Relaxed structures: CoSi2

In CoSi2, one Co atom in 16 was replaced by Cd or In. All runs used one cell of 48 atoms, in which the atoms and the lattice relaxed.

CoSi2 (Fm-3m), relaxed in BEEF-vdW (VASP):
{"group": "Fm-3m", "cell": {"a": 5.357}, "sites": [["Co", "4a", 0, 0, 0], ["Si", "8c", 0.25, 0.25, 0.25]]}

Cd substituting for Co in CoSi2 (Fm-3m), 1 in 16, relaxed in r2SCAN (our DFT code):
{"group": "Im-3m", "cell": {"a": 10.727}, "sites": [["Cd", "2a", 0, 0, 0], ["Co", "6b", 0, 0, 0.5], ["Co", "24h", 0, 0.2507, 0.2507], ["Si", "16f", 0.1397, 0.1397, 0.1397], ["Si", "48k", 0.1225, 0.3756, 0.3756]]}

Cd substituting for Co in CoSi2 (Fm-3m), 1 in 16, relaxed in PBEsol (our DFT code):
{"group": "Im-3m", "cell": {"a": 10.718}, "sites": [["Cd", "2a", 0, 0, 0], ["Co", "6b", 0, 0, 0.5], ["Co", "24h", 0, 0.2508, 0.2508], ["Si", "16f", 0.1389, 0.1389, 0.1389], ["Si", "48k", 0.1226, 0.3756, 0.3756]]}

Cd substituting for Co in CoSi2 (Fm-3m), 1 in 16, relaxed in BEEF-vdW (VASP):
{"group": "Im-3m", "cell": {"a": 10.82}, "sites": [["Cd", "2a", 0, 0, 0], ["Co", "6b", 0, 0, 0.5], ["Co", "24h", 0, 0.2509, 0.2509], ["Si", "16f", 0.1407, 0.1407, 0.1407], ["Si", "48k", 0.1224, 0.3756, 0.3756]]}

Cd substituting for Co in CoSi2 (Fm-3m), 1 in 16, relaxed in r2SCAN+rVV10 (our DFT code):
{"group": "Im-3m", "cell": {"a": 10.708}, "sites": [["Cd", "2a", 0, 0, 0], ["Co", "6b", 0, 0, 0.5], ["Co", "24h", 0, 0.2507, 0.2507], ["Si", "16f", 0.1394, 0.1394, 0.1394], ["Si", "48k", 0.1225, 0.3756, 0.3756]]}

Cd substituting for Co in CoSi2 (Fm-3m), 1 in 16, relaxed in HSE06 (our DFT code):
{"group": "Im-3m", "cell": {"a": 10.694}, "sites": [["Cd", "2a", 0, 0, 0], ["Co", "6b", 0, 0, 0.5], ["Co", "24h", 0, 0.2502, 0.2502], ["Si", "16f", 0.1412, 0.1412, 0.1412], ["Si", "48k", 0.1218, 0.3754, 0.3754]]}

In substituting for Co in CoSi2 (Fm-3m), 1 in 16, relaxed in r2SCAN (our DFT code):
{"group": "Im-3m", "cell": {"a": 10.741}, "sites": [["Co", "6b", 0, 0, 0.5], ["Co", "24h", 0, 0.2512, 0.2512], ["In", "2a", 0, 0, 0], ["Si", "16f", 0.1411, 0.1411, 0.1411], ["Si", "48k", 0.1224, 0.3758, 0.3758]]}

In substituting for Co in CoSi2 (Fm-3m), 1 in 16, relaxed in PBEsol (our DFT code):
{"group": "Im-3m", "cell": {"a": 10.735}, "sites": [["Co", "6b", 0, 0, 0.5], ["Co", "24h", 0, 0.2513, 0.2513], ["In", "2a", 0, 0, 0], ["Si", "16f", 0.1407, 0.1407, 0.1407], ["Si", "48k", 0.1225, 0.3758, 0.3758]]}

In substituting for Co in CoSi2 (Fm-3m), 1 in 16, relaxed in BEEF-vdW (VASP):
{"group": "Im-3m", "cell": {"a": 10.833}, "sites": [["Co", "6b", 0, 0, 0.5], ["Co", "24h", 0, 0.2515, 0.2515], ["In", "2a", 0, 0, 0], ["Si", "16f", 0.1413, 0.1413, 0.1413], ["Si", "48k", 0.1226, 0.3759, 0.3759]]}

In substituting for Co in CoSi2 (Fm-3m), 1 in 16, relaxed in r2SCAN+rVV10 (our DFT code):
{"group": "Im-3m", "cell": {"a": 10.724}, "sites": [["Co", "6b", 0, 0, 0.5], ["Co", "24h", 0, 0.2512, 0.2512], ["In", "2a", 0, 0, 0], ["Si", "16f", 0.1409, 0.1409, 0.1409], ["Si", "48k", 0.1224, 0.3758, 0.3758]]}

In substituting for Co in CoSi2 (Fm-3m), 1 in 16, relaxed in HSE06 (our DFT code):
{"group": "Im-3m", "cell": {"a": 10.704}, "sites": [["Co", "6b", 0, 0, 0.5], ["Co", "24h", 0, 0.251, 0.251], ["In", "2a", 0, 0, 0], ["Si", "16f", 0.1411, 0.1411, 0.1411], ["Si", "48k", 0.1223, 0.3756, 0.3756]]}
